Relaxed structures: Cs2BiSbO4

The Sb and Bi atoms of Cs2BiSbO4 were arranged in different patterns on the sites that they share. All patterns used one cell of 24 atoms with 6 of these sites, and the atoms and the lattice relaxed.

Cs2BiSbO4 (C2), C2 order with 100% unlike pairs, relaxed in PBEsol (VASP):
{"group": "C2", "cell": {"a": 8.191, "b": 9.481, "c": 5.785, "beta": 122.84}, "sites": [["Bi", "2b", 0, 0.0876, 0.5], ["Cs", "2a", 0, 0.3594, 0], ["Cs", "2b", 0, 0.6497, 0.5], ["O", "4c", 0.1757, 0.9486, 0.4465], ["O", "4c", 0.1763, 0.0451, 0.9662], ["Sb", "2a", 0, 0.9158, 0]]}
